Relaxed structures: SiO2

In SiO2, a fraction x of the Si atoms was replaced by Ti. Every composition used one cell of 12 atoms with 4 of these sites, and the atoms and the lattice relaxed.

TiSi3O8 (P-4), relaxed in PBEsol (VASP):
{"group": "P-4", "cell": {"a": 5.213, "c": 7.682}, "sites": [["O", "4h", 0.0778, 0.7387, 0.1424], ["O", "4h", 0.2489, 0.427, 0.3848], ["Si", "1d", 0.5, 0.5, 0.5], ["Si", "2g", 0, 0.5, 0.2674], ["Ti", "1a", 0, 0, 0]]}

Ti3SiO8 (P-4m2), relaxed in PBEsol (VASP):
{"group": "P-4m2", "cell": {"a": 5.734, "c": 8.149}, "sites": [["O", "4j", 0, 0.2515, 0.3676], ["O", "4k", 0.2648, 0.5, 0.1128], ["Si", "1b", 0.5, 0.5, 0], ["Ti", "1d", 0, 0, 0.5], ["Ti", "2g", 0, 0.5, 0.2335]]}

TiO2 (I-42d), relaxed in PBEsol (VASP):
{"group": "I-42d", "cell": {"a": 5.9, "c": 8.344}, "sites": [["O", "8d", 0.0001, 0.75, 0.125], ["Ti", "4a", 0, 0, 0]]}
